Crystal record: Ca6N2PSb (P4/mmm)

Ca6N2PSb was modelled from Ca6N2PAs (P4/mmm; itself made from Ca3NP by substitution) by replacing As by Sb.

PBEsol: plane-wave DFT (VASP), gave the structure
PBE0@PBE: hybrid DFT (GPAW), at the PBEsol geometry
PET-OMat-S: machine-learned potential, relaxed for itself
GLLB-SC: DFT with a model potential (GPAW), at the PBEsol geometry

Computing times, on virtual CPUs of a shared server
Method | k-points | One run
PBEsol (VASP) | 5×5×3 | not given
GLLB-SC (GPAW) | 5×5×3 | 4.7 min on 2 CPUs
PBE0@PBE (GPAW) | 3×3×2 | 4 min on 4 CPUs
PET-OMat-S | n/a | under 1 s on 1 CPU
One run is the wall time to compute the 10-atom cell from scratch, at fixed geometry with those k-points, plus any analysis of its bands, orbitals and charges, which differs between methods.

The formation energy's elemental references include orthorhombic P.

data_Ca6N2PSb
_symmetry_space_group_name_H-M 'P4/mmm'
_symmetry_Int_Tables_number 123
_cell_length_a 4.741
_cell_length_b 4.741
_cell_length_c 9.48
_cell_angle_alpha 90
_cell_angle_beta 90
_cell_angle_gamma 90
loop_
_atom_site_label
_atom_site_fract_x
_atom_site_fract_y
_atom_site_fract_z
N1 0.5 0.5 0.2466
P1 0 0 0
Ca1 0 0.5 0.2423
Ca2 0.5 0.5 0
Ca3 0.5 0.5 0.5
Sb1 0 0 0.5

Band gap (eV): PBEsol gives 0.47, PBE0@PBE gives 2.19, GLLB-SC gives 1.95
Formation energy (eV/atom): PBEsol gives −1.138, PET-OMat-S gives −1.078
Volume per atom (Å³): PBEsol gives 21.31, PET-OMat-S gives 22.11
Bulk modulus (GPa): PET-OMat-S gives 58
Harmonic-mean electron mass (m_e): PBEsol gives 0.199, GLLB-SC gives 0.302
Harmonic-mean hole mass (m_e): PBEsol gives 0.18, GLLB-SC gives 0.29

In PBEsol the gap is direct; the valence edge is mainly N p and Sb p; the conduction edge is mainly Ca d.

At 0 K, PET-OMat-S finds it unstable, with imaginary vibration in a supercell of 40 atoms (down to 37i cm⁻¹).